Crystal record: SrCaSi4O10 (P1)

This crystal was modelled from CaGe2O5 (P-1) by replacing 50% of the Ca by Sr in an ordered pattern, then replacing Ge by Si.

How was it computed?
Structure relaxed by r2SCAN in the program VASP. Also run on that structure: AK13 (VASP). Relaxed separately: the hybrid HSE06 (VASP) and PBEsol (VASP).

Computing times, on virtual CPUs of a shared Intel Xeon server
Method | k-points | One run
r2SCAN (VASP) | 5×5×4 | not given
r2SCAN (GPAW) | 5×5×4 | 8 min on 8 CPUs
PBEsol (VASP) | 5×5×4 | not given
AK13 (VASP) | 5×5×4 | not given
HSE06 (VASP) | 3×3×2 | not given
One run is the wall time to compute the 16-atom cell from scratch, at fixed geometry with those k-points, plus any analysis of its bands, orbitals and charges, which differs between methods. Semilocal runs correct the energies, forces and stresses of HSE06 (VASP) for a coarse k-mesh, and a single run's time leaves them out.

AK13 is Armiento and Kümmel's GGA for exchange, whose potential mimics the derivative discontinuity, with no correlation. The HSE06 k-mesh is coarse, which can put its gap about 0.1 eV off.

What does the calculation predict?
Property | r2SCAN | HSE06 | PBEsol | AK13
Band gap (eV) | 5.68 | 6.80 | 4.77 | 6.43
Formation energy (eV/atom) | −3.116 | −2.976 | −2.973 | n/a
Volume per atom (Å³) | 10.37 | 10.35 | 10.38 | n/a
Harmonic-mean electron mass (m_e) | 0.437 | n/a | 0.424 | n/a

In r2SCAN the gap is indirect; the valence edge is mainly O p; the conduction edge is mainly O s and Si s.

What is known of its stability?
The machine-learned potential MACE-MPA-0 relaxes the crystal into a higher symmetry, or very nearly so.

Where are the atoms?
The crystal is triclinic (P1). Its primitive cell in extended XYZ format, in Å:
16
Lattice="5.3334 0.0575 -0.0191 -1.5174 5.1196 0.0546 -1.4634 -2.1686 6.0414" pbc="T T T"
O -1.534 4.295 1.547
O 3.836 -1.255 4.531
O -1.884 1.679 5.384
O 4.17 1.297 0.599
O -0.155 0.653 3.566
O 2.596 2.368 2.516
O -0.684 3.328 3.714
O 3.055 -0.247 2.459
O 1.549 0.942 0.549
O 0.817 1.975 5.529
Sr 0.417 2.92 1.502
Ca 1.957 0.084 4.564
Si 2.323 2.991 6.061
Si -0.724 -1.057 3.037
Si -0.494 1.924 4.542
Si 2.845 1.086 1.535

Sr has 7 O at 2.39 to 2.50 Å; Ca has 7 O at 2.31 to 2.41 Å.